In3GaSb2As2 (Amm2)

This crystal was modelled from InAs (P42/mnm) by replacing 25% of the In by Ga in an ordered pattern, then replacing 50% of the As by Sb in an ordered pattern.

Method
The geometry is from PBEsol (our DFT code, 420 eV cutoff) under symmetry constraints. Values from the hybrid HSE06 (our DFT code), the hybrid HISS+SOC (our DFT code) and the machine-learned potential PET-MAD-S 1.6 follow a separate relaxation.

Computing times, on virtual CPUs of a shared AMD EPYC server
Method | k-points | One run
PBEsol (our DFT code) | 4×4×6 | 36 s on 1 CPU
r2SCAN (VASP) | 4×4×6 | not given
HSE06 (our DFT code) | 3×3×4 | 55 s on 2 CPUs
HISS+SOC (our DFT code) | 3×3×4 | 3.5 min on 6 CPUs
PET-MAD-S 1.6 | n/a | under 1 s on 1 CPU
One run is the wall time to compute the 8-atom cell from scratch, at fixed geometry with those k-points, plus any analysis of its bands, orbitals and charges, which differs between methods. Semilocal runs correct the energies, forces and stresses of HSE06 (our DFT code) and HISS+SOC (our DFT code) for a coarse k-mesh, and a single run's time leaves them out.

HISS is a doubly range-separated hybrid on PBE, with exact exchange only at middle range. The HSE06 k-mesh is coarse, which can put its gap about 0.1 eV off.

Structure
The crystal is orthorhombic (Amm2). Its primitive cell in POSCAR format:
In3GaSb2As2
1.0
-5.2908 0 5.4211
5.2908 0 5.4211
0 4.3963 0
As Sb Ga In
2 2 1 3
Direct
0.1836 0.8354 0
0.8354 0.1836 0
0.6816 0.6816 0.5
0.3049 0.3049 0.5
0.1656 0.1656 0
0.8349 0.8349 0
0.3088 0.6851 0.5
0.6851 0.3088 0.5

In has 2 As at 2.64 and 2 Sb at 2.76 to 2.88 Å; Ga has 2 As at 2.50 and 2 Sb at 2.67 Å.

Properties
Property | PBEsol | HSE06 | HISS+SOC | PET-MAD-S 1.6
Band gap (eV) | 0.00 | 0.44 | 0.66 | n/a
Formation energy (eV/atom) | −0.069 | −0.225 | n/a | −0.214
Volume per atom (Å³) | 31.52 | 31.78 | 31.08 | 31.70
Bulk modulus (GPa) | n/a | n/a | n/a | 47
Harmonic-mean electron mass (m_e) | n/a | 0.030 | 0.048 | n/a
Harmonic-mean hole mass (m_e) | n/a | 0.13 | 0.12 | n/a

It has no band gap in PBEsol.

Stability
At 0 K, PBEsol finds a vibration that is very soft or unstable.